Relaxed structures: InAlBAs3

In InAlBAs3, every As atom was replaced by P or Sb. Each began in the structure of InAlBAs3, and the atoms and the lattice relaxed within its symmetry.

InAlBAs3 (P3m1), relaxed in r2SCAN (our DFT code):
{"group": "P3m1", "cell": {"a": 3.905, "c": 9.816}, "sites": [["Al", "1b", "1/3", "2/3", 0.6837], ["As", "1a", 0, 0, 0.7741], ["As", "1b", "1/3", "2/3", 0.4375], ["As", "1c", "2/3", "1/3", 0.0509], ["B", "1a", 0, 0, 0.9855], ["In", "1c", "2/3", "1/3", 0.3182]]}

InAlBAs3 (P3m1), relaxed in PBEsol (our DFT code):
{"group": "P3m1", "cell": {"a": 3.883, "c": 9.807}, "sites": [["Al", "1b", "1/3", "2/3", 0.6834], ["As", "1a", 0, 0, 0.776], ["As", "1b", "1/3", "2/3", 0.437], ["As", "1c", "2/3", "1/3", 0.0501], ["B", "1a", 0, 0, 0.9866], ["In", "1c", "2/3", "1/3", 0.3168]]}

InAlBAs3 (P3m1), relaxed in MS0 (VASP):
{"group": "P3m1", "cell": {"a": 3.903, "c": 9.825}, "sites": [["Al", "1b", "1/3", "2/3", 0.6838], ["As", "1a", 0, 0, 0.7745], ["As", "1b", "1/3", "2/3", 0.4367], ["As", "1c", "2/3", "1/3", 0.0508], ["B", "1a", 0, 0, 0.9856], ["In", "1c", "2/3", "1/3", 0.3186]]}

InAlBAs3 (P3m1), relaxed in HSE06 (our DFT code):
{"group": "P3m1", "cell": {"a": 3.896, "c": 9.813}, "sites": [["Al", "1b", "1/3", "2/3", 0.6835], ["As", "1a", 0, 0, 0.7748], ["As", "1b", "1/3", "2/3", 0.437], ["As", "1c", "2/3", "1/3", 0.0507], ["B", "1a", 0, 0, 0.9858], ["In", "1c", "2/3", "1/3", 0.3183]]}

InAlBAs3 (P3m1), relaxed in LDA (CP2K):
{"group": "P3m1", "cell": {"a": 3.859, "c": 9.728}, "sites": [["Al", "1b", "1/3", "2/3", 0.6839], ["As", "1a", 0, 0, 0.7754], ["As", "1b", "1/3", "2/3", 0.4373], ["As", "1c", "2/3", "1/3", 0.0499], ["B", "1a", 0, 0, 0.9866], ["In", "1c", "2/3", "1/3", 0.3168]]}

InAlBP3 (P3m1), relaxed in MS0 (VASP):
{"group": "P3m1", "cell": {"a": 3.746, "c": 9.46}, "sites": [["Al", "1b", "1/3", "2/3", 0.6847], ["B", "1a", 0, 0, 0.984], ["In", "1c", "2/3", "1/3", 0.3171], ["P", "1a", 0, 0, 0.7766], ["P", "1b", "1/3", "2/3", 0.4385], ["P", "1c", "2/3", "1/3", 0.0491]]}

InAlBP3 (P3m1), relaxed in LDA (CP2K):
{"group": "P3m1", "cell": {"a": 3.699, "c": 9.383}, "sites": [["Al", "1b", "1/3", "2/3", 0.6843], ["B", "1a", 0, 0, 0.9855], ["In", "1c", "2/3", "1/3", 0.3156], ["P", "1a", 0, 0, 0.7776], ["P", "1b", "1/3", "2/3", 0.4385], ["P", "1c", "2/3", "1/3", 0.0485]]}

InAlBSb3 (P3m1), relaxed in PBEsol (our DFT code):
{"group": "P3m1", "cell": {"a": 4.196, "c": 10.603}, "sites": [["Al", "1b", "1/3", "2/3", 0.6822], ["B", "1a", 0, 0, 0.9907], ["In", "1c", "2/3", "1/3", 0.3159], ["Sb", "1a", 0, 0, 0.7755], ["Sb", "1b", "1/3", "2/3", 0.4338], ["Sb", "1c", "2/3", "1/3", 0.052]]}

InAlBSb3 (P3m1), relaxed in MS0 (VASP):
{"group": "P3m1", "cell": {"a": 4.222, "c": 10.621}, "sites": [["Al", "1b", "1/3", "2/3", 0.6821], ["B", "1a", 0, 0, 0.9901], ["In", "1c", "2/3", "1/3", 0.3175], ["Sb", "1a", 0, 0, 0.7744], ["Sb", "1b", "1/3", "2/3", 0.4321], ["Sb", "1c", "2/3", "1/3", 0.0537]]}

InAlBSb3 (P3m1), relaxed in HSE06 (our DFT code):
{"group": "P3m1", "cell": {"a": 4.215, "c": 10.611}, "sites": [["Al", "1b", "1/3", "2/3", 0.6821], ["B", "1a", 0, 0, 0.9892], ["In", "1c", "2/3", "1/3", 0.318], ["Sb", "1a", 0, 0, 0.7741], ["Sb", "1b", "1/3", "2/3", 0.4336], ["Sb", "1c", "2/3", "1/3", 0.053]]}

InAlBSb3 (P3m1), relaxed in LDA (CP2K):
{"group": "P3m1", "cell": {"a": 4.168, "c": 10.502}, "sites": [["Al", "1b", "1/3", "2/3", 0.6825], ["B", "1a", 0, 0, 0.9901], ["In", "1c", "2/3", "1/3", 0.3167], ["Sb", "1a", 0, 0, 0.7743], ["Sb", "1b", "1/3", "2/3", 0.4337], ["Sb", "1c", "2/3", "1/3", 0.0526]]}

InAlBP3 (P3m1), held on the lattice of InAlBAs3, relaxed in r2SCAN (our DFT code):
{"group": "P3m1", "cell": {"a": 3.906, "c": 9.813}, "sites": [["Al", "1b", "1/3", "2/3", 0.6851], ["B", "1a", 0, 0, 0.9804], ["In", "1c", "2/3", "1/3", 0.3216], ["P", "1a", 0, 0, 0.7754], ["P", "1b", "1/3", "2/3", 0.4374], ["P", "1c", "2/3", "1/3", 0.0501]]}

InAlBP3 (P3m1), held on the lattice of InAlBAs3, relaxed in PBEsol (our DFT code):
{"group": "P3m1", "cell": {"a": 3.883, "c": 9.809}, "sites": [["Al", "1b", "1/3", "2/3", 0.685], ["B", "1a", 0, 0, 0.9816], ["In", "1c", "2/3", "1/3", 0.3201], ["P", "1a", 0, 0, 0.7771], ["P", "1b", "1/3", "2/3", 0.4369], ["P", "1c", "2/3", "1/3", 0.0492]]}

InAlBP3 (P3m1), held on the lattice of InAlBAs3, relaxed in MS0 (VASP):
{"group": "P3m1", "cell": {"a": 3.904, "c": 9.824}, "sites": [["Al", "1b", "1/3", "2/3", 0.6861], ["B", "1a", 0, 0, 0.9797], ["In", "1c", "2/3", "1/3", 0.3212], ["P", "1a", 0, 0, 0.7758], ["P", "1b", "1/3", "2/3", 0.4379], ["P", "1c", "2/3", "1/3", 0.0493]]}

InAlBP3 (P3m1), held on the lattice of InAlBAs3, relaxed in HSE06 (our DFT code):
{"group": "P3m1", "cell": {"a": 3.897, "c": 9.811}, "sites": [["Al", "1b", "1/3", "2/3", 0.6853], ["B", "1a", 0, 0, 0.9809], ["In", "1c", "2/3", "1/3", 0.3212], ["P", "1a", 0, 0, 0.776], ["P", "1b", "1/3", "2/3", 0.437], ["P", "1c", "2/3", "1/3", 0.0496]]}

InAlBP3 (P3m1), held on the lattice of InAlBAs3, relaxed in LDA (CP2K):
{"group": "P3m1", "cell": {"a": 3.858, "c": 9.73}, "sites": [["Al", "1b", "1/3", "2/3", 0.6853], ["B", "1a", 0, 0, 0.9816], ["In", "1c", "2/3", "1/3", 0.3201], ["P", "1a", 0, 0, 0.7766], ["P", "1b", "1/3", "2/3", 0.4371], ["P", "1c", "2/3", "1/3", 0.0493]]}
